Relaxed structures: Ba3ZrTi2O9

Biaxial strain was applied to Ba3ZrTi2O9 in the (001) plane. Positive strain is tensile. The atoms and the rest of the lattice relaxed, so that the only stress is the imposed one.

Ba3ZrTi2O9 (P4mm), -1.2% biaxial strain in the (001) plane, relaxed in PBEsol (VASP):
{"group": "P4mm", "cell": {"a": 4.016, "c": 12.372}, "sites": [["Ba", "1b", 0.5, 0.5, 0.1947], ["Ba", "1b", 0.5, 0.5, 0.519], ["Ba", "1b", 0.5, 0.5, 0.8729], ["O", "1a", 0, 0, 0.1853], ["O", "1a", 0, 0, 0.5097], ["O", "1a", 0, 0, 0.864], ["O", "2c", 0, 0.5, 0.0264], ["O", "2c", 0, 0.5, 0.3517], ["O", "2c", 0, 0.5, 0.6811], ["Ti", "1a", 0, 0, 0.0355], ["Ti", "1a", 0, 0, 0.3612], ["Zr", "1a", 0, 0, 0.6995]]}

Ba3ZrTi2O9 (P4mm), -2.4% biaxial strain in the (001) plane, relaxed in PBEsol (VASP):
{"group": "P4mm", "cell": {"a": 3.967, "c": 12.624}, "sites": [["Ba", "1b", 0.5, 0.5, 0.1968], ["Ba", "1b", 0.5, 0.5, 0.5204], ["Ba", "1b", 0.5, 0.5, 0.8761], ["O", "1a", 0, 0, 0.1834], ["O", "1a", 0, 0, 0.5076], ["O", "1a", 0, 0, 0.8625], ["O", "2c", 0, 0.5, 0.0262], ["O", "2c", 0, 0.5, 0.3508], ["O", "2c", 0, 0.5, 0.6776], ["Ti", "1a", 0, 0, 0.0381], ["Ti", "1a", 0, 0, 0.3636], ["Zr", "1a", 0, 0, 0.7023]]}

Ba3ZrTi2O9 (P4mm), -3.6% biaxial strain in the (001) plane, relaxed in PBEsol (VASP):
{"group": "P4mm", "cell": {"a": 3.918, "c": 12.987}, "sites": [["Ba", "1b", 0.5, 0.5, 0.1997], ["Ba", "1b", 0.5, 0.5, 0.5225], ["Ba", "1b", 0.5, 0.5, 0.8806], ["O", "1a", 0, 0, 0.1809], ["O", "1a", 0, 0, 0.5044], ["O", "1a", 0, 0, 0.8602], ["O", "2c", 0, 0.5, 0.0261], ["O", "2c", 0, 0.5, 0.3493], ["O", "2c", 0, 0.5, 0.6741], ["Ti", "1a", 0, 0, 0.0414], ["Ti", "1a", 0, 0, 0.3659], ["Zr", "1a", 0, 0, 0.7054]]}

Ba3ZrTi2O9 (P4mm), -3.6% biaxial strain in the (001) plane, other dimensions held, relaxed in PBEsol (VASP):
{"group": "P4mm", "cell": {"a": 3.918, "c": 12.17}, "sites": [["Ba", "1b", 0.5, 0.5, 0.1945], ["Ba", "1b", 0.5, 0.5, 0.5183], ["Ba", "1b", 0.5, 0.5, 0.871], ["O", "1a", 0, 0, 0.1878], ["O", "1a", 0, 0, 0.512], ["O", "1a", 0, 0, 0.866], ["O", "2c", 0, 0.5, 0.0265], ["O", "2c", 0, 0.5, 0.3518], ["O", "2c", 0, 0.5, 0.6797], ["Ti", "1a", 0, 0, 0.035], ["Ti", "1a", 0, 0, 0.3604], ["Zr", "1a", 0, 0, 0.6992]]}
